Triclinic C16H22Br6F2N2Si from first principles

C16H22Br6F2N2Si was built from C16H22Br6F2N2Sn (P-1) by replacing Sn by Si.

How was it computed?
VASP relaxed the cell in HSE06+D3, with PBE PAW potentials (H, C, N, F, Si, Br), a 520 eV cutoff, Gaussian smearing of 0.02 eV, 25% exact exchange screened at 0.2 1/Å, and energies, forces and stresses corrected to twice the k-points along each axis by r2SCAN's change. A copy was also relaxed with r2SCAN+D3(BJ) (our DFT code).

Computing times, on virtual CPUs of a shared AMD EPYC server
Method | k-points | One run
HSE06+D3 (VASP) | 2×2×2 | not given
r2SCAN+D3(BJ) (our DFT code) | 3×3×2 | 1.9 min on 1 CPU
r2SCAN+rVV10 (our DFT code) | 3×3×2 | 40 s on 2 CPUs
One run is the wall time to compute the 49-atom cell from scratch, at fixed geometry with those k-points, plus any analysis of its bands, orbitals and charges, which differs between methods. Semilocal runs correct the energies, forces and stresses of HSE06+D3 (VASP) for a coarse k-mesh, and a single run's time leaves them out.

The formation energy's elemental references include the Br2 molecule and diamond-cubic C. HSE06+D3 (VASP): In tests on layered crystals, this functional mostly had a layer's own lattice within 1%, but put the layers 2 to 3% too far apart. The HSE06+D3 k-mesh is coarse, which can put its gap about 0.05 eV off.

Where are the atoms?
The crystal is triclinic (P-1). Its primitive cell in POSCAR format:
C16H22Br6F2N2Si
1.0
7.2284 0.1106 -0.0727
-3.0077 7.532 0.1533
-0.8482 -0.6558 10.8552
H C N F Br Si
22 16 2 2 6 1
Direct
0.7238 0.1699 0.3165
0.2762 0.8301 0.6835
0.5044 0.1284 0.3645
0.4956 0.8716 0.6355
0.4462 0.3399 0.9928
0.5538 0.6601 0.0072
0.3633 0.1671 0.1657
0.6367 0.8329 0.8343
0.4514 0.9905 0.1772
0.5486 0.0095 0.8228
0.9683 0.3863 0.8155
0.0317 0.6137 0.1845
0.7312 0.4646 0.2556
0.2688 0.5354 0.7444
0.7412 0.4286 0.4161
0.2588 0.5714 0.5839
0.5132 0.4178 0.3341
0.4868 0.5822 0.6659
0.6633 0.4572 0.8265
0.3367 0.5428 0.1735
0.8406 0.0812 0.1348
0.1594 0.9188 0.8652
0.6297 0.2069 0.0769
0.3703 0.7931 0.9231
0.5811 0.3117 0.989
0.4189 0.6883 0.011
0.497 0.1339 0.1767
0.503 0.8661 0.8233
0.8731 0.3384 0.8883
0.1269 0.6616 0.1117
0.6494 0.3915 0.3287
0.3506 0.6085 0.6713
0.918 0.234 0.9766
0.082 0.766 0.0234
0.702 0.3763 0.8952
0.298 0.6237 0.1048
0.7999 0.1656 0.0698
0.2001 0.8344 0.9302
0.5974 0.2005 0.3023
0.4026 0.7995 0.6977
0.085 0.1966 0.9714
0.915 0.8034 0.0286
0.2137 0.8754 0.4101
0.7863 0.1246 0.5899
0.2648 0.1576 0.6524
0.7352 0.8424 0.3476
0.101 0.2505 0.3686
0.899 0.7495 0.6314
0 0 0.5

What does the calculation predict?
Method | Band gap (eV) | Formation energy (eV/atom) | Volume per atom (Å³)
HSE06+D3 | 3.64 | n/a | 12.14
r2SCAN+D3(BJ) | 2.81 | −0.367 | 11.81

In HSE06+D3 the gap is direct; the valence edge is mainly Br p; the conduction edge is mainly Br p and Si s. BEEF-vdW in the program VASP disagrees on the volume per atom, giving 13.17 Å³. Local-orbital LDA in the program SIESTA disagrees on the volume per atom, giving 10.83 Å³. The hybrid M08-HX in the program VASP has no result, as it failed a test of convergence.

What is known of its stability?
At 0 K, rVV10 in our DFT code finds no imaginary vibration at the zone centre.